Relaxed structures: GaAl3B2P6

In GaAl3B2P6, one P atom in 18 (next to 2 Al and 2 B) was replaced by Si, As or Te. All runs used one cell of 36 atoms, in which the atoms and the lattice relaxed.

GaAl3B2P6 (C2), relaxed in r2SCAN:
{"group": "C2", "cell": {"a": 5.107, "b": 15.983, "c": 5.107, "beta": 90.18}, "sites": [["Al", "2a", 0, 0.3402, 0], ["Al", "2b", 0, 0.16, 0.5], ["Al", "2b", 0, 0.8402, 0.5], ["B", "2a", 0, 0.0003, 0], ["B", "2b", 0, 0.5004, 0.5], ["Ga", "2a", 0, 0.6583, 0], ["P", "4c", 0.2491, 0.0677, 0.2508], ["P", "4c", 0.2493, 0.7497, 0.2492], ["P", "4c", 0.2497, 0.4328, 0.2506]]}

GaAl3B2P6 (C2), relaxed in PBEsol:
{"group": "C2", "cell": {"a": 5.081, "b": 15.976, "c": 5.081, "beta": 90.21}, "sites": [["Al", "2a", 0, 0.3406, 0], ["Al", "2b", 0, 0.1597, 0.5], ["Al", "2b", 0, 0.8405, 0.5], ["B", "2a", 0, 0.0003, 0], ["B", "2b", 0, 0.5004, 0.5], ["Ga", "2a", 0, 0.6578, 0], ["P", "4c", 0.2489, 0.7496, 0.2488], ["P", "4c", 0.2491, 0.0668, 0.2508], ["P", "4c", 0.2497, 0.4339, 0.2508]]}

GaAl3B2P6 (C2), relaxed in r2SCAN+D3(BJ):
{"group": "C2", "cell": {"a": 5.083, "b": 15.931, "c": 5.083, "beta": 90.19}, "sites": [["Al", "2a", 0, 0.3403, 0], ["Al", "2b", 0, 0.16, 0.5], ["Al", "2b", 0, 0.8402, 0.5], ["B", "2a", 0, 0.0003, 0], ["B", "2b", 0, 0.5004, 0.5], ["Ga", "2a", 0, 0.6583, 0], ["P", "4c", 0.2491, 0.0676, 0.2508], ["P", "4c", 0.2492, 0.7497, 0.2492], ["P", "4c", 0.2497, 0.433, 0.2506]]}

Si substituting for P (next to 2 Al and 2 B) in GaAl3B2P6 (C2), 1 in 18, spin-polarized, relaxed in r2SCAN:
36
Lattice="-5.136 -0.0004 -5.1377 -2.5029 -8.0596 5.0719 -2.5013 8.0589 5.0716" pbc="T T T"
Al -5.115 -2.562 -2.599
P -6.322 1.084 -1.381
P -6.404 -3.999 -1.344
P -3.821 -1.123 -1.291
B -5.076 -0.009 -0.053
Al -7.609 2.578 -0.089
Al -5.148 -5.388 -0.003
Ga -2.551 -2.575 -0.002
Al -2.539 2.56 -0.041
Si -6.355 -7.111 1.223
P -6.35 -1.078 1.221
P -3.818 1.085 1.249
P -6.35 4.029 1.214
P -3.802 -4.03 1.272
P -1.272 -1.108 1.254
Al -7.564 -5.385 2.439
Al -5.06 -2.544 2.508
B -7.631 -0.01 2.49
B -2.513 0.002 2.508
Al -5.098 2.58 2.525
B -5.038 8.023 2.536
P -8.891 -1.122 3.72
P -3.787 -7.028 3.785
P -6.314 -3.999 3.787
P -3.791 -1.056 3.782
P -6.387 1.085 3.81
P -3.791 4.013 3.793
Ga -7.591 -2.534 5.037
B -2.532 8.025 5.04
Ga -2.515 -2.517 5.066
B -5.058 0.005 5.066
P -3.769 -4.026 6.296
P -6.288 -1.108 6.328
P -3.75 1.085 6.331
Al -5.024 -2.6 7.585
Al -5.034 2.56 7.614

Si substituting for P (next to 2 Al and 2 B) in GaAl3B2P6 (C2), 1 in 18, spin-polarized, relaxed in PBEsol:
36
Lattice="-5.1138 -0.0006 -5.1168 -2.4831 -8.0565 5.0421 -2.4815 8.056 5.0422" pbc="T T T"
Al -5.088 -2.55 -2.592
P -6.289 1.067 -1.38
P -6.37 -3.995 -1.345
P -3.799 -1.108 -1.287
B -5.049 -0.006 -0.059
Al -7.566 2.574 -0.099
Al -5.129 -5.402 -0.006
Ga -2.541 -2.567 0.001
Al -2.526 2.556 -0.047
Si -6.32 -7.128 1.21
P -6.314 -1.064 1.206
P -1.264 -1.093 1.245
P -3.796 1.068 1.239
P -6.312 4.029 1.198
P -3.782 -4.035 1.259
Al -7.511 -5.396 2.414
Al -5.029 -2.537 2.488
B -7.584 -0.007 2.467
B -2.496 0.006 2.493
Al -5.068 2.576 2.507
B -5.002 8.017 2.523
P -8.839 -1.108 3.689
P -3.761 -7.043 3.759
P -6.28 -3.995 3.763
P -3.765 -1.041 3.757
P -6.347 1.068 3.78
P -3.768 4.014 3.771
Ga -7.544 -2.519 5.004
Ga -2.496 -2.507 5.037
B -5.025 0.008 5.032
B -2.517 8.021 5.005
P -3.737 -4.03 6.255
P -6.244 -1.093 6.288
P -3.721 1.068 6.294
Al -4.984 -2.594 7.535
Al -4.997 2.557 7.57

Si substituting for P (next to 2 Al and 2 B) in GaAl3B2P6 (C2), 1 in 18, spin-polarized, relaxed in r2SCAN+D3(BJ):
36
Lattice="-5.1132 -0.0004 -5.1148 -2.4894 -8.0341 5.0469 -2.4877 8.0333 5.0465" pbc="T T T"
Al -5.091 -2.553 -2.588
P -6.29 1.079 -1.379
P -6.375 -3.985 -1.34
P -3.803 -1.118 -1.286
B -5.051 -0.008 -0.055
Al -7.57 2.569 -0.093
Al -5.127 -5.371 -0.002
Ga -2.539 -2.568 -0.002
Al -2.527 2.552 -0.042
Si -6.325 -7.092 1.215
P -6.319 -1.072 1.213
P -1.266 -1.104 1.247
P -3.801 1.08 1.242
P -6.319 4.016 1.206
P -3.784 -4.018 1.265
Al -7.523 -5.368 2.423
Al -5.034 -2.533 2.494
B -7.594 -0.009 2.476
B -2.5 0.004 2.495
Al -5.075 2.57 2.513
B -5.012 7.995 2.523
P -8.848 -1.118 3.7
P -3.768 -7.008 3.765
P -6.282 -3.985 3.768
P -3.772 -1.049 3.762
P -6.359 1.081 3.792
P -3.772 3.999 3.774
Ga -7.553 -2.524 5.011
Ga -2.502 -2.506 5.041
B -5.033 0.006 5.04
B -2.52 7.998 5.014
P -3.749 -4.015 6.263
P -6.255 -1.104 6.297
P -3.729 1.08 6.299
Al -4.998 -2.592 7.547
Al -5.007 2.551 7.576

Te substituting for P (next to 2 Al and 2 B) in GaAl3B2P6 (C2), 1 in 18, relaxed in r2SCAN:
36
Lattice="-5.2208 -0.0007 -5.2199 -2.5395 -7.964 5.1476 -2.5363 7.9627 5.1473" pbc="T T T"
Al -5.176 -2.509 -2.67
Al -5.337 2.707 -2.479
P -6.497 -3.93 -1.4
P -3.866 -1.114 -1.304
P -6.49 1.043 -1.341
Ga -7.754 -2.489 -0.075
Ga -2.582 -2.557 -0.005
B -5.154 -0.01 -0.046
Al -2.599 2.528 -0.027
Te -6.454 -6.874 1.239
P -6.448 -1.075 1.237
P -6.449 3.964 1.23
P -3.859 -3.983 1.291
P -1.296 -1.096 1.252
P -3.862 1.052 1.253
Al -5.156 -2.519 2.543
B -7.75 -0.01 2.509
B -2.566 -0.003 2.547
Al -5.138 2.528 2.525
B -4.974 7.857 2.705
P -3.843 -6.915 3.84
P -9.044 -1.115 3.757
P -3.848 -1.072 3.837
P -6.42 1.044 3.798
P -3.847 3.948 3.85
P -6.428 -3.931 3.872
Al -7.578 2.702 4.939
B -2.703 7.858 4.976
Ga -7.731 -2.478 5.141
B -5.117 -0.001 5.137
Al -2.545 2.527 5.161
P -3.829 -3.979 6.381
P -6.372 -1.097 6.441
P -3.819 1.053 6.439
Al -5.106 -2.584 7.699
Al -5.089 2.529 7.709

Te substituting for P (next to 2 Al and 2 B) in GaAl3B2P6 (C2), 1 in 18, relaxed in PBEsol:
36
Lattice="-5.1914 -0.0011 -5.191 -2.5209 -7.9648 5.1141 -2.5181 7.9646 5.1154" pbc="T T T"
Al -5.141 -2.507 -2.66
Al -5.325 2.717 -2.448
P -6.467 -3.924 -1.4
P -3.844 -1.101 -1.298
P -6.451 1.018 -1.336
Ga -7.707 -2.481 -0.077
Ga -2.564 -2.551 -0.006
B -5.123 -0.011 -0.05
Al -2.587 2.523 -0.027
Te -6.413 -6.863 1.228
P -6.408 -1.061 1.225
P -1.284 -1.082 1.245
P -3.836 1.029 1.243
P -6.406 3.957 1.218
P -3.832 -3.982 1.281
Al -5.123 -2.514 2.523
B -7.7 -0.012 2.491
B -2.546 -0.005 2.53
Al -5.103 2.518 2.506
B -4.954 7.861 2.678
P -8.984 -1.103 3.733
P -3.817 -6.923 3.814
P -3.822 -1.058 3.812
P -6.378 1.019 3.77
P -3.823 3.945 3.828
P -6.384 -3.926 3.851
Al -7.514 2.711 4.883
B -2.672 7.864 4.955
Ga -7.682 -2.473 5.11
B -5.085 -0.002 5.103
Al -2.527 2.517 5.13
P -3.804 -3.977 6.332
P -6.331 -1.082 6.397
P -3.793 1.031 6.399
Al -5.072 -2.581 7.651
Al -5.051 2.525 7.657

Te substituting for P (next to 2 Al and 2 B) in GaAl3B2P6 (C2), 1 in 18, relaxed in r2SCAN+D3(BJ):
36
Lattice="-5.1966 -0.0006 -5.1949 -2.5276 -7.936 5.1229 -2.5247 7.9348 5.1227" pbc="T T T"
Al -5.151 -2.5 -2.658
Al -5.315 2.699 -2.464
P -6.469 -3.914 -1.394
P -3.849 -1.109 -1.298
P -6.461 1.036 -1.334
Ga -7.719 -2.479 -0.075
Ga -2.57 -2.547 -0.005
B -5.13 -0.01 -0.046
Al -2.588 2.519 -0.027
Te -6.423 -6.846 1.233
P -6.418 -1.07 1.231
P -1.289 -1.09 1.247
P -3.843 1.045 1.246
P -6.418 3.949 1.224
P -3.841 -3.969 1.285
Al -5.132 -2.51 2.531
B -7.714 -0.011 2.498
B -2.553 -0.004 2.535
Al -5.113 2.518 2.512
B -4.953 7.829 2.69
P -9.001 -1.11 3.739
P -3.826 -6.89 3.822
P -3.831 -1.066 3.819
P -6.39 1.037 3.779
P -3.83 3.934 3.832
P -6.398 -3.916 3.855
Al -7.541 2.694 4.912
B -2.689 7.831 4.954
Ga -7.696 -2.468 5.117
B -5.094 -0.001 5.112
Al -2.534 2.517 5.137
P -3.811 -3.965 6.349
P -6.342 -1.092 6.409
P -3.802 1.046 6.408
Al -5.082 -2.576 7.662
Al -5.065 2.52 7.672
